Relaxed structures: CoNiF4

In CoNiF4, every Ni atom was replaced by Mg, Fe, Pd or Pt. Each began in the structure of CoNiF4, and the atoms and the lattice relaxed within its symmetry.

CoPtF4 (Cmmm), held on the lattice of CoNiF4, spin-polarized, relaxed in PBE (GPAW):
{"group": "Cmmm", "cell": {"a": 6.688, "b": 6.699, "c": 3.15}, "sites": [["Co", "2a", 0, 0, 0], ["F", "4g", 0.2199, 0.5, 0], ["F", "4j", 0, 0.1844, 0.5], ["Pt", "2c", 0, 0.5, 0.5]]}
